Relaxed structures: WAl5

In WAl5, one W atom in 8 was replaced by Li or Zn. All runs used one cell of 48 atoms, in which the atoms and the lattice relaxed.

Li substituting for W in WAl5 (P6322), 1 in 8, relaxed in r2SCAN:
{"group": "P312", "cell": {"a": 9.739, "c": 8.889}, "sites": [["Al", "1b", 0, 0, 0.5], ["Al", "1c", "1/3", "2/3", 0], ["Al", "1e", "2/3", "1/3", 0], ["Al", "1f", "2/3", "1/3", 0.5], ["Al", "3j", 0.1674, 0.3347, 0], ["Al", "3j", 0.3328, 0.1664, 0], ["Al", "3k", 0.1628, 0.3256, 0.5], ["Al", "3k", 0.5029, 0.0059, 0.5], ["Al", "6l", 0.0031, 0.3385, 0.2512], ["Al", "6l", 0.1666, 0.5046, 0.7521], ["Al", "6l", 0.168, 0.0065, 0.7515], ["Al", "6l", 0.4978, 0.1671, 0.7509], ["Li", "1d", "1/3", "2/3", 0.5], ["W", "1a", 0, 0, 0], ["W", "3j", 0.5018, 0.0035, 0], ["W", "3k", 0.3328, 0.1664, 0.5]]}

Li substituting for W in WAl5 (P6322), 1 in 8, relaxed in PBEsol:
{"group": "P312", "cell": {"a": 9.756, "c": 8.886}, "sites": [["Al", "1b", 0, 0, 0.5], ["Al", "1c", "1/3", "2/3", 0], ["Al", "1e", "2/3", "1/3", 0], ["Al", "1f", "2/3", "1/3", 0.5], ["Al", "3j", 0.1673, 0.3347, 0], ["Al", "3j", 0.3329, 0.1665, 0], ["Al", "3k", 0.1625, 0.3251, 0.5], ["Al", "3k", 0.5031, 0.0062, 0.5], ["Al", "6l", 0.0028, 0.3389, 0.2513], ["Al", "6l", 0.1664, 0.5047, 0.7521], ["Al", "6l", 0.1681, 0.0074, 0.7516], ["Al", "6l", 0.4973, 0.1667, 0.751], ["Li", "1d", "1/3", "2/3", 0.5], ["W", "1a", 0, 0, 0], ["W", "3j", 0.5018, 0.0037, 0], ["W", "3k", 0.3327, 0.1664, 0.5]]}

Li substituting for W in WAl5 (P6322), 1 in 8, relaxed in r2SCAN+SOC:
{"group": "P312", "cell": {"a": 9.738, "c": 8.889}, "sites": [["Al", "1a", 0, 0, 0], ["Al", "1b", 0, 0, 0.5], ["Al", "1d", "1/3", "2/3", 0.5], ["Al", "1e", "2/3", "1/3", 0], ["Al", "3j", 0.1669, 0.3339, 0], ["Al", "3j", 0.5007, 0.0014, 0], ["Al", "3k", 0.0076, 0.5038, 0.5], ["Al", "3k", 0.3276, 0.1638, 0.5], ["Al", "6l", 0.0026, 0.169, 0.751], ["Al", "6l", 0.1718, 0.4987, 0.7515], ["Al", "6l", 0.3364, 0.0052, 0.2512], ["Al", "6l", 0.5, 0.1713, 0.7521], ["Li", "1f", "2/3", "1/3", 0.5], ["W", "1c", "1/3", "2/3", 0], ["W", "3j", 0.3298, 0.1649, 0], ["W", "3k", 0.1669, 0.3338, 0.5]]}

Li substituting for W in WAl5 (P6322), 1 in 8, relaxed in HSE06:
{"group": "P312", "cell": {"a": 9.768, "c": 8.887}, "sites": [["Al", "1b", 0, 0, 0.5], ["Al", "1c", "1/3", "2/3", 0], ["Al", "1e", "2/3", "1/3", 0], ["Al", "1f", "2/3", "1/3", 0.5], ["Al", "3j", 0.1675, 0.335, 0], ["Al", "3j", 0.3331, 0.1666, 0], ["Al", "3k", 0.162, 0.3239, 0.5], ["Al", "3k", 0.5031, 0.0061, 0.5], ["Al", "6l", 0.0034, 0.3397, 0.2516], ["Al", "6l", 0.1664, 0.5051, 0.7521], ["Al", "6l", 0.1685, 0.0085, 0.7517], ["Al", "6l", 0.4972, 0.167, 0.751], ["Li", "1d", "1/3", "2/3", 0.5], ["W", "1a", 0, 0, 0], ["W", "3j", 0.502, 0.004, 0], ["W", "3k", 0.3327, 0.1663, 0.5]]}

Zn substituting for W in WAl5 (P6322), 1 in 8, relaxed in r2SCAN:
{"group": "P312", "cell": {"a": 9.728, "c": 8.906}, "sites": [["Al", "1b", 0, 0, 0.5], ["Al", "1c", "1/3", "2/3", 0], ["Al", "1d", "1/3", "2/3", 0.5], ["Al", "1e", "2/3", "1/3", 0], ["Al", "3j", 0.1696, 0.3391, 0], ["Al", "3j", 0.3424, 0.1712, 0], ["Al", "3k", 0.3327, 0.1663, 0.5], ["Al", "3k", 0.5003, 0.0007, 0.5], ["Al", "6l", 0.0018, 0.3311, 0.7504], ["Al", "6l", 0.0045, 0.1673, 0.2538], ["Al", "6l", 0.1643, 0.5004, 0.2513], ["Al", "6l", 0.5054, 0.1654, 0.2519], ["W", "1f", "2/3", "1/3", 0.5], ["W", "3j", 0.5001, 0.0003, 0], ["W", "3k", 0.1685, 0.3369, 0.5], ["Zn", "1a", 0, 0, 0]]}

Zn substituting for W in WAl5 (P6322), 1 in 8, relaxed in PBEsol:
{"group": "P312", "cell": {"a": 9.745, "c": 8.906}, "sites": [["Al", "1b", 0, 0, 0.5], ["Al", "1c", "1/3", "2/3", 0], ["Al", "1e", "2/3", "1/3", 0], ["Al", "1f", "2/3", "1/3", 0.5], ["Al", "3j", 0.167, 0.3339, 0], ["Al", "3j", 0.3328, 0.1664, 0], ["Al", "3k", 0.1618, 0.3235, 0.5], ["Al", "3k", 0.503, 0.0061, 0.5], ["Al", "6l", 0.0022, 0.3379, 0.2505], ["Al", "6l", 0.1659, 0.5039, 0.7538], ["Al", "6l", 0.1681, 0.0077, 0.7521], ["Al", "6l", 0.4972, 0.1667, 0.7514], ["W", "1a", 0, 0, 0], ["W", "3j", 0.5019, 0.0038, 0], ["W", "3k", 0.3329, 0.1665, 0.5], ["Zn", "1d", "1/3", "2/3", 0.5]]}

Zn substituting for W in WAl5 (P6322), 1 in 8, relaxed in r2SCAN+SOC:
{"group": "P312", "cell": {"a": 9.727, "c": 8.907}, "sites": [["Al", "1b", 0, 0, 0.5], ["Al", "1c", "1/3", "2/3", 0], ["Al", "1e", "2/3", "1/3", 0], ["Al", "1f", "2/3", "1/3", 0.5], ["Al", "3j", 0.167, 0.3341, 0], ["Al", "3j", 0.3327, 0.1663, 0], ["Al", "3k", 0.1622, 0.3244, 0.5], ["Al", "3k", 0.5028, 0.0057, 0.5], ["Al", "6l", 0.0023, 0.3374, 0.2504], ["Al", "6l", 0.166, 0.5039, 0.7537], ["Al", "6l", 0.168, 0.0067, 0.7519], ["Al", "6l", 0.4976, 0.1669, 0.7513], ["W", "1a", 0, 0, 0], ["W", "3j", 0.5018, 0.0036, 0], ["W", "3k", 0.333, 0.1665, 0.5], ["Zn", "1d", "1/3", "2/3", 0.5]]}

Zn substituting for W in WAl5 (P6322), 1 in 8, relaxed in HSE06:
{"group": "P312", "cell": {"a": 9.762, "c": 8.907}, "sites": [["Al", "1b", 0, 0, 0.5], ["Al", "1c", "1/3", "2/3", 0], ["Al", "1e", "2/3", "1/3", 0], ["Al", "1f", "2/3", "1/3", 0.5], ["Al", "3j", 0.1669, 0.3339, 0], ["Al", "3j", 0.333, 0.1665, 0], ["Al", "3k", 0.1609, 0.3217, 0.5], ["Al", "3k", 0.5032, 0.0065, 0.5], ["Al", "6l", 0.0027, 0.3387, 0.2507], ["Al", "6l", 0.1654, 0.5039, 0.7545], ["Al", "6l", 0.1685, 0.009, 0.7522], ["Al", "6l", 0.497, 0.167, 0.7515], ["W", "1a", 0, 0, 0], ["W", "3j", 0.5021, 0.0042, 0], ["W", "3k", 0.3329, 0.1664, 0.5], ["Zn", "1d", "1/3", "2/3", 0.5]]}
